RbPbH2 (C2)

This crystal was modelled from RbGeH2 (C2) by replacing Ge by Pb.

How was it computed?
Structure relaxed by r2SCAN in our DFT code. Relaxed separately: the hybrid HSE06 (our DFT code) and PBEsol (our DFT code).

Computing times, on virtual CPUs of a shared AMD EPYC server
Method | k-points | One run
r2SCAN (our DFT code) | 6×6×5 | 81 s on 1 CPU
PBEsol (our DFT code) | 6×6×5 | 52 s on 1 CPU
r2SCAN+SOC (our DFT code) | 6×6×5 | 2.6 min on 2 CPUs
HSE06 (our DFT code) | 3×3×2 | 49 s on 1 CPU
N12-SX (VASP) | 3×3×2 | not given
One run is the wall time to compute the 8-atom cell from scratch, at fixed geometry with those k-points, plus any analysis of its bands, orbitals and charges, which differs between methods. Semilocal runs correct the energies, forces and stresses of HSE06 (our DFT code) and N12-SX (VASP) for a coarse k-mesh, and a single run's time leaves them out.

A machine-learned potential finds that this structure, once disturbed, distorts and gains at least 21 meV per atom. Spin-orbit coupling is left out of the properties listed below, though the crystal holds Pb. The HSE06 k-mesh is coarse, which can put its gap about 0.05 eV off.

What does the calculation predict?
Method | Band gap (eV) | Formation energy (eV/atom) | Volume per atom (Å³) | Mean static permittivity
r2SCAN | 1.77 | −0.102 | 30.25 | 5.8
HSE06 | 2.00 | −0.041 | 31.17 | n/a
PBEsol | 1.49 | −0.026 | 28.82 | 6.5

In r2SCAN the gap is indirect; the valence edge is mainly Pb p. LDA in the program VASP disagrees on the volume per atom, giving 26.49 Å³.

What is known of its stability?
At 0 K, r2SCAN finds no imaginary vibration at the zone centre, though PBEsol finds almost no stiffness against one strain.

Where are the atoms?
The crystal is monoclinic (C2). Its primitive cell in JSON:
{"lattice_angstrom": [[6.3594, -2.7641, -0.0466], [6.3594, 2.7641, -0.0466], [-5.6637, 0.0, 6.9252]], "species": ["H", "H", "H", "H", "Pb", "Pb", "Rb", "Rb"], "fractional": [[0.2146, 0.8383, 0.8443], [0.1617, 0.7854, 0.1557], [0.6867, 0.6563, 0.3482], [0.3437, 0.3133, 0.6518], [0.5503, 0.4925, 0.8458], [0.5075, 0.4497, 0.1542], [0.2431, 0.2142, 0.2583], [0.7858, 0.7569, 0.7417]]}